Relaxed structures: HfSiGe2O8

The Ge and Hf atoms of HfSiGe2O8 were arranged in different patterns on the sites that they share. All patterns used one cell of 24 atoms with 6 of these sites, and the atoms and the lattice relaxed.

HfSiGe2O8 (C2/m), C2/m order with 67% unlike pairs, relaxed in HSE06 (VASP):
{"group": "C2/m", "cell": {"a": 8.771, "b": 5.871, "c": 4.466, "beta": 91.61}, "sites": [["Ge", "4f", 0.25, 0.25, 0.5], ["Hf", "2a", 0, 0, 0], ["O", "4i", 0.149, 0, 0.6556], ["O", "4i", 0.1578, 0.5, 0.7212], ["O", "8j", 0.0969, 0.2807, 0.1965], ["Si", "2b", 0, 0.5, 0]]}

HfSiGe2O8 (C2/m), C2/m order with 67% unlike pairs, relaxed in PBEsol (GPAW):
{"group": "C2/m", "cell": {"a": 8.816, "b": 5.93, "c": 4.496, "beta": 91.64}, "sites": [["Ge", "4f", 0.25, 0.25, 0.5], ["Hf", "2a", 0, 0, 0], ["O", "4i", 0.1477, 0, 0.6543], ["O", "4i", 0.1588, 0.5, 0.723], ["O", "8j", 0.0966, 0.2808, 0.1966], ["Si", "2b", 0, 0.5, 0]]}

HfSiGe2O8 (C2/m), C2/m order with 67% unlike pairs, relaxed in r2SCAN (VASP):
{"group": "C2/m", "cell": {"a": 8.783, "b": 5.894, "c": 4.471, "beta": 91.65}, "sites": [["Ge", "4f", 0.25, 0.25, 0.5], ["Hf", "2a", 0, 0, 0], ["O", "4i", 0.1487, 0, 0.6562], ["O", "4i", 0.158, 0.5, 0.7228], ["O", "8j", 0.0966, 0.2807, 0.1969], ["Si", "2b", 0, 0.5, 0]]}

HfSiGe2O8 (P-1), P-1 order with 67% unlike pairs, relaxed in HSE06 (VASP):
{"group": "P-1", "cell": {"a": 4.464, "b": 5.299, "c": 5.299, "alpha": 67.05, "beta": 88.87, "gamma": 89.08}, "sites": [["Ge", "1a", 0, 0, 0], ["Ge", "1f", 0.5, 0, 0.5], ["Hf", "1e", 0.5, 0.5, 0], ["O", "2i", 0.1614, 0.3585, 0.8312], ["O", "2i", 0.2048, 0.8314, 0.3521], ["O", "2i", 0.2847, 0.3354, 0.3702], ["O", "2i", 0.3035, 0.873, 0.8365], ["Si", "1g", 0, 0.5, 0.5]]}

HfSiGe2O8 (P-1), P-1 order with 67% unlike pairs, relaxed in PBEsol (GPAW):
{"group": "P-1", "cell": {"a": 4.496, "b": 5.336, "c": 5.337, "alpha": 67.2, "beta": 89.01, "gamma": 89.21}, "sites": [["Ge", "1a", 0, 0, 0], ["Ge", "1f", 0.5, 0, 0.5], ["Hf", "1e", 0.5, 0.5, 0], ["O", "2i", 0.1606, 0.3593, 0.8314], ["O", "2i", 0.2053, 0.8316, 0.3518], ["O", "2i", 0.2848, 0.3359, 0.3697], ["O", "2i", 0.3044, 0.8726, 0.8376], ["Si", "1g", 0, 0.5, 0.5]]}

HfSiGe2O8 (P-1), P-1 order with 67% unlike pairs, relaxed in r2SCAN (VASP):
{"group": "P-1", "cell": {"a": 4.472, "b": 5.309, "c": 5.31, "alpha": 67.16, "beta": 88.92, "gamma": 89.12}, "sites": [["Ge", "1a", 0, 0, 0], ["Ge", "1f", 0.5, 0, 0.5], ["Hf", "1e", 0.5, 0.5, 0], ["O", "2i", 0.1617, 0.3591, 0.8309], ["O", "2i", 0.2051, 0.8316, 0.3525], ["O", "2i", 0.2844, 0.3361, 0.3698], ["O", "2i", 0.3038, 0.8726, 0.8373], ["Si", "1g", 0, 0.5, 0.5]]}

HfSiGe2O8 (P-1), P-1 order with 50% unlike pairs, relaxed in HSE06 (VASP):
{"group": "P-1", "cell": {"a": 5.85, "b": 6.919, "c": 6.932, "alpha": 79.48, "beta": 65.12, "gamma": 65.23}, "sites": [["Ge", "1b", 0, 0, 0.5], ["Ge", "1e", 0.5, 0.5, 0], ["Ge", "1f", 0.5, 0, 0.5], ["Ge", "1h", 0.5, 0.5, 0.5], ["Hf", "1a", 0, 0, 0], ["Hf", "1c", 0, 0.5, 0], ["O", "2i", 0.1393, 0.6888, 0.5105], ["O", "2i", 0.1533, 0.515, 0.2108], ["O", "2i", 0.165, 0.9917, 0.6783], ["O", "2i", 0.1938, 0.1815, 0.999], ["O", "2i", 0.327, 0.3111, 0.5119], ["O", "2i", 0.3534, 0.9962, 0.2971], ["O", "2i", 0.3589, 0.5203, 0.7974], ["O", "2i", 0.3768, 0.8006, 0.0011], ["Si", "1d", 0.5, 0, 0], ["Si", "1g", 0, 0.5, 0.5]]}

HfSiGe2O8 (P-1), P-1 order with 50% unlike pairs, relaxed in PBEsol (GPAW):
{"group": "P-1", "cell": {"a": 5.906, "b": 6.956, "c": 6.983, "alpha": 79.41, "beta": 65.06, "gamma": 65.22}, "sites": [["Ge", "1b", 0, 0, 0.5], ["Ge", "1e", 0.5, 0.5, 0], ["Ge", "1f", 0.5, 0, 0.5], ["Ge", "1h", 0.5, 0.5, 0.5], ["Hf", "1a", 0, 0, 0], ["Hf", "1c", 0, 0.5, 0], ["O", "2i", 0.139, 0.6889, 0.5111], ["O", "2i", 0.153, 0.5153, 0.2107], ["O", "2i", 0.1651, 0.9908, 0.6791], ["O", "2i", 0.1946, 0.1815, 0.9984], ["O", "2i", 0.3262, 0.311, 0.5133], ["O", "2i", 0.3532, 0.9965, 0.2971], ["O", "2i", 0.3574, 0.5224, 0.7975], ["O", "2i", 0.3763, 0.8008, 0.0018], ["Si", "1d", 0.5, 0, 0], ["Si", "1g", 0, 0.5, 0.5]]}

HfSiGe2O8 (P-1), P-1 order with 50% unlike pairs, relaxed in r2SCAN (VASP):
{"group": "P-1", "cell": {"a": 5.873, "b": 6.926, "c": 6.946, "alpha": 79.42, "beta": 65.07, "gamma": 65.18}, "sites": [["Ge", "1b", 0, 0, 0.5], ["Ge", "1e", 0.5, 0.5, 0], ["Ge", "1f", 0.5, 0, 0.5], ["Ge", "1h", 0.5, 0.5, 0.5], ["Hf", "1a", 0, 0, 0], ["Hf", "1c", 0, 0.5, 0], ["O", "2i", 0.1388, 0.6891, 0.5104], ["O", "2i", 0.1528, 0.5148, 0.2111], ["O", "2i", 0.1649, 0.9913, 0.6789], ["O", "2i", 0.194, 0.1815, 0.9988], ["O", "2i", 0.3267, 0.3108, 0.512], ["O", "2i", 0.3537, 0.9962, 0.2965], ["O", "2i", 0.3583, 0.5206, 0.7973], ["O", "2i", 0.3766, 0.8005, 0.0013], ["Si", "1d", 0.5, 0, 0], ["Si", "1g", 0, 0.5, 0.5]]}

HfSiGe2O8 (C2/m), C2/m order with 33% unlike pairs, relaxed in HSE06 (VASP):
{"group": "C2/m", "cell": {"a": 12.595, "b": 5.808, "c": 8.948, "beta": 134.56}, "sites": [["Ge", "2a", 0, 0, 0], ["Ge", "2d", 0, 0.5, 0.5], ["Ge", "4e", 0.25, 0.25, 0], ["Hf", "4f", 0.25, 0.25, 0.5], ["O", "4i", 0.1373, 0, 0.4955], ["O", "4i", 0.1477, 0.5, 0.5083], ["O", "4i", 0.1489, 0.5, 0.9959], ["O", "4i", 0.1558, 0, 0.0061], ["O", "8j", 0.089, 0.2645, 0.1788], ["O", "8j", 0.0947, 0.2392, 0.6902], ["Si", "2b", 0, 0.5, 0], ["Si", "2c", 0, 0, 0.5]]}

HfSiGe2O8 (C2/m), C2/m order with 33% unlike pairs, relaxed in PBEsol (GPAW):
{"group": "C2/m", "cell": {"a": 12.711, "b": 5.848, "c": 9.011, "beta": 134.61}, "sites": [["Ge", "2a", 0, 0, 0], ["Ge", "2d", 0, 0.5, 0.5], ["Ge", "4e", 0.25, 0.25, 0], ["Hf", "4f", 0.25, 0.25, 0.5], ["O", "4i", 0.1377, 0, 0.4962], ["O", "4i", 0.1488, 0.5, 0.5101], ["O", "4i", 0.1492, 0.5, 0.9964], ["O", "4i", 0.1561, 0, 0.0071], ["O", "8j", 0.0888, 0.2648, 0.1791], ["O", "8j", 0.0942, 0.2393, 0.6902], ["Si", "2b", 0, 0.5, 0], ["Si", "2c", 0, 0, 0.5]]}

HfSiGe2O8 (C2/m), C2/m order with 33% unlike pairs, relaxed in r2SCAN (VASP):
{"group": "C2/m", "cell": {"a": 12.618, "b": 5.827, "c": 8.958, "beta": 134.56}, "sites": [["Ge", "2a", 0, 0, 0], ["Ge", "2d", 0, 0.5, 0.5], ["Ge", "4e", 0.25, 0.25, 0], ["Hf", "4f", 0.25, 0.25, 0.5], ["O", "4i", 0.1374, 0, 0.4958], ["O", "4i", 0.1482, 0.5, 0.5091], ["O", "4i", 0.1487, 0.5, 0.9962], ["O", "4i", 0.1558, 0, 0.0067], ["O", "8j", 0.0891, 0.265, 0.1792], ["O", "8j", 0.0946, 0.2391, 0.6905], ["Si", "2b", 0, 0.5, 0], ["Si", "2c", 0, 0, 0.5]]}
